Relaxed structures: Nb2MoAl9

In Nb2MoAl9, one Al atom in 27 (site 5 of 5) was replaced by Zn or Ga. All runs used one cell of 36 atoms, in which the atoms and the lattice relaxed.

Nb2MoAl9 (C2/m), spin-polarized, relaxed in HSE06:
{"group": "C2/m", "cell": {"a": 9.286, "b": 3.869, "c": 11.29, "beta": 113.91}, "sites": [["Al", "2b", 0, 0.5, 0], ["Al", "4i", 0.0016, 0.5, 0.6601], ["Al", "4i", 0.2487, 0, 0.4178], ["Al", "4i", 0.2499, 0, 0.0847], ["Al", "4i", 0.2499, 0, 0.7471], ["Mo", "2c", 0, 0, 0.5], ["Nb", "4i", 0.0004, 0, 0.1703]]}

Zn substituting for Al (site 5 of 5) in Nb2MoAl9 (C2/m), 1 in 27, spin-polarized, relaxed in r2SCAN:
{"group": "C2/m", "cell": {"a": 9.289, "b": 11.561, "c": 11.345, "beta": 114.03}, "sites": [["Al", "4g", 0, 0.1668, 0], ["Al", "4i", 0.0028, 0.5, 0.6659], ["Al", "4i", 0.2475, 0, 0.4174], ["Al", "4i", 0.2481, 0.5, 0.2506], ["Al", "4i", 0.2488, 0.5, 0.9165], ["Al", "8j", 0.0028, 0.1676, 0.6605], ["Al", "8j", 0.2486, 0.3334, 0.0841], ["Al", "8j", 0.2489, 0.3333, 0.4173], ["Al", "8j", 0.249, 0.1661, 0.2518], ["Mo", "2c", 0, 0, 0.5], ["Mo", "4h", 0, 0.3391, 0.5], ["Nb", "4i", 0.0001, 0, 0.8295], ["Nb", "8j", 0.0008, 0.3322, 0.171], ["Zn", "2b", 0, 0.5, 0]]}

Zn substituting for Al (site 5 of 5) in Nb2MoAl9 (C2/m), 1 in 27, spin-polarized, relaxed in PBEsol:
{"group": "C2/m", "cell": {"a": 9.293, "b": 11.464, "c": 11.356, "beta": 114.08}, "sites": [["Al", "4g", 0, 0.167, 0], ["Al", "4i", 0.0024, 0.5, 0.6641], ["Al", "4i", 0.2468, 0.5, 0.2498], ["Al", "4i", 0.2479, 0.5, 0.9158], ["Al", "4i", 0.248, 0, 0.4171], ["Al", "8j", 0.0029, 0.1664, 0.6635], ["Al", "8j", 0.2478, 0.3334, 0.417], ["Al", "8j", 0.2482, 0.3339, 0.0836], ["Al", "8j", 0.249, 0.1667, 0.2513], ["Mo", "2c", 0, 0, 0.5], ["Mo", "4h", 0, 0.3336, 0.5], ["Nb", "4i", 0.0004, 0, 0.1699], ["Nb", "8j", 0.0009, 0.3324, 0.171], ["Zn", "2b", 0, 0.5, 0]]}

Zn substituting for Al (site 5 of 5) in Nb2MoAl9 (C2/m), 1 in 27, spin-polarized, relaxed in HSE06:
{"group": "C2/m", "cell": {"a": 9.294, "b": 11.546, "c": 11.325, "beta": 113.96}, "sites": [["Al", "4g", 0, 0.1669, 0], ["Al", "4i", 0.0026, 0.5, 0.6655], ["Al", "4i", 0.2472, 0, 0.4173], ["Al", "4i", 0.2481, 0.5, 0.2508], ["Al", "4i", 0.2489, 0.5, 0.9163], ["Al", "8j", 0.0026, 0.1677, 0.6601], ["Al", "8j", 0.2483, 0.3334, 0.4171], ["Al", "8j", 0.2486, 0.3333, 0.0843], ["Al", "8j", 0.2489, 0.1661, 0.2519], ["Mo", "2c", 0, 0, 0.5], ["Mo", "4h", 0, 0.3393, 0.5], ["Nb", "4i", 0.0002, 0, 0.8293], ["Nb", "8j", 0.0008, 0.3319, 0.1716], ["Zn", "2b", 0, 0.5, 0]]}

Ga substituting for Al (site 5 of 5) in Nb2MoAl9 (C2/m), 1 in 27, spin-polarized, relaxed in r2SCAN (doubtful: the cells may differ in a second way, such as a distortion that only some of them made, so their differences needn't come from the stated change):
{"group": "C2/m", "cell": {"a": 9.299, "b": 11.562, "c": 11.343, "beta": 114.01}, "sites": [["Al", "4g", 0, 0.1679, 0], ["Al", "4i", 0.0008, 0.5, 0.6521], ["Al", "4i", 0.248, 0.5, 0.5826], ["Al", "4i", 0.2487, 0.5, 0.2524], ["Al", "4i", 0.2498, 0.5, 0.9136], ["Al", "8j", 0.0024, 0.1642, 0.6655], ["Al", "8j", 0.2465, 0.3333, 0.4177], ["Al", "8j", 0.2489, 0.3315, 0.7471], ["Al", "8j", 0.2495, 0.1663, 0.916], ["Ga", "2b", 0, 0.5, 0], ["Mo", "2c", 0, 0, 0.5], ["Mo", "4h", 0, 0.3188, 0.5], ["Nb", "4i", 0.0012, 0, 0.1691], ["Nb", "8j", 0.0004, 0.3344, 0.1699]]}

Ga substituting for Al (site 5 of 5) in Nb2MoAl9 (C2/m), 1 in 27, spin-polarized, relaxed in PBEsol (doubtful: the cells may differ in a second way, such as a distortion that only some of them made, so their differences needn't come from the stated change):
{"group": "C2/m", "cell": {"a": 9.29, "b": 11.525, "c": 11.319, "beta": 113.98}, "sites": [["Al", "4g", 0, 0.1679, 0], ["Al", "4i", 0.0006, 0.5, 0.6529], ["Al", "4i", 0.2483, 0.5, 0.5827], ["Al", "4i", 0.2487, 0.5, 0.2521], ["Al", "4i", 0.2496, 0.5, 0.9139], ["Al", "8j", 0.0019, 0.1642, 0.6655], ["Al", "8j", 0.2468, "1/3", 0.4175], ["Al", "8j", 0.2488, 0.3316, 0.7474], ["Al", "8j", 0.2495, 0.1662, 0.9161], ["Ga", "2b", 0, 0.5, 0], ["Mo", "2c", 0, 0, 0.5], ["Mo", "4h", 0, 0.3194, 0.5], ["Nb", "4i", 0.0013, 0, 0.1688], ["Nb", "8j", 0.0005, 0.3345, 0.1697]]}
